Relaxed structures: KLiSe

In KLiSe, one Li atom in 16 was replaced by Zn, Ag or Cd. All runs used one cell of 48 atoms, in which the atoms and the lattice relaxed.

Zn substituting for Li in KLiSe (P4/nmm), 1 in 16, spin-polarized, relaxed in PBEsol:
{"group": "I-42m", "cell": {"a": 12.622, "c": 14.476}, "sites": [["K", "8i", 0.1253, 0.1253, 0.1673], ["K", "8i", 0.1259, 0.1259, 0.6713], ["K", "16j", 0.123, 0.3747, 0.8303], ["Li", "2a", 0, 0, 0], ["Li", "4c", 0, 0.5, 0], ["Li", "8f", 0, 0.2502, 0], ["Li", "8g", 0, 0.25, 0.5], ["Li", "8i", 0.2493, 0.2493, 0.9996], ["Se", "8i", 0.1248, 0.1248, 0.9041], ["Se", "8i", 0.126, 0.126, 0.4004], ["Se", "16j", 0.1246, 0.3741, 0.5955], ["Zn", "2b", 0, 0, 0.5]]}

Ag substituting for Li in KLiSe (P4/nmm), 1 in 16, relaxed in PBEsol:
{"group": "I-42m", "cell": {"a": 12.592, "c": 14.446}, "sites": [["Ag", "2b", 0, 0, 0.5], ["K", "8i", 0.1248, 0.1248, 0.6715], ["K", "8i", 0.1254, 0.1254, 0.1674], ["K", "16j", 0.1235, 0.375, 0.8305], ["Li", "2a", 0, 0, 0], ["Li", "4c", 0, 0.5, 0], ["Li", "8f", 0, 0.2506, 0], ["Li", "8g", 0, 0.2473, 0.5], ["Li", "8i", 0.25, 0.25, 0.9999], ["Se", "8i", 0.1251, 0.1251, 0.9042], ["Se", "8i", 0.1278, 0.1278, 0.3987], ["Se", "16j", 0.1245, 0.3742, 0.5961]]}

Cd substituting for Li in KLiSe (P4/nmm), 1 in 16, spin-polarized, relaxed in PBEsol:
{"group": "I-42m", "cell": {"a": 12.652, "c": 14.55}, "sites": [["Cd", "2b", 0, 0, 0.5], ["K", "8i", 0.1257, 0.1257, 0.1654], ["K", "8i", 0.1271, 0.1271, 0.6744], ["K", "16j", 0.1212, 0.3745, 0.83], ["Li", "2a", 0, 0, 0], ["Li", "4c", 0, 0.5, 0], ["Li", "8f", 0, 0.2504, 0], ["Li", "8g", 0, 0.2508, 0.5], ["Li", "8i", 0.249, 0.249, 0.9988], ["Se", "8i", 0.1246, 0.1246, 0.9049], ["Se", "8i", 0.1312, 0.1312, 0.3944], ["Se", "16j", 0.1243, 0.3738, 0.5951]]}
